Relaxed structures: Ti4WZn3

In Ti4WZn3, every Zn atom was replaced by Cu, Ga or In. Each began in the structure of Ti4WZn3, and the atoms and the lattice relaxed within its symmetry.

Ti4WZn3 (P4/mmm), relaxed in PBEsol:
{"group": "P4/mmm", "cell": {"a": 3.164, "c": 12.126}, "sites": [["Ti", "2g", 0, 0, 0.1215], ["Ti", "2g", 0, 0, 0.3754], ["W", "1c", 0.5, 0.5, 0], ["Zn", "1d", 0.5, 0.5, 0.5], ["Zn", "2h", 0.5, 0.5, 0.2505]]}

Ti4WGa3 (P4/mmm), relaxed in PBEsol:
{"group": "P4/mmm", "cell": {"a": 3.267, "c": 11.469}, "sites": [["Ga", "1d", 0.5, 0.5, 0.5], ["Ga", "2h", 0.5, 0.5, 0.2506], ["Ti", "2g", 0, 0, 0.1266], ["Ti", "2g", 0, 0, 0.3805], ["W", "1c", 0.5, 0.5, 0]]}

Ti4WCu3 (P4/mmm), held on the lattice of Ti4WZn3, spin-polarized, relaxed in r2SCAN:
{"group": "P4/mmm", "cell": {"a": 3.181, "c": 12.287}, "sites": [["Cu", "1d", 0.5, 0.5, 0.5], ["Cu", "2h", 0.5, 0.5, 0.2499], ["Ti", "2g", 0, 0, 0.1242], ["Ti", "2g", 0, 0, 0.378], ["W", "1c", 0.5, 0.5, 0]]}

Ti4WCu3 (P4/mmm), held on the lattice of Ti4WZn3, spin-polarized, relaxed in PBEsol:
{"group": "P4/mmm", "cell": {"a": 3.164, "c": 12.126}, "sites": [["Cu", "1d", 0.5, 0.5, 0.5], ["Cu", "2h", 0.5, 0.5, 0.2522], ["Ti", "2g", 0, 0, 0.1242], ["Ti", "2g", 0, 0, 0.3771], ["W", "1c", 0.5, 0.5, 0]]}
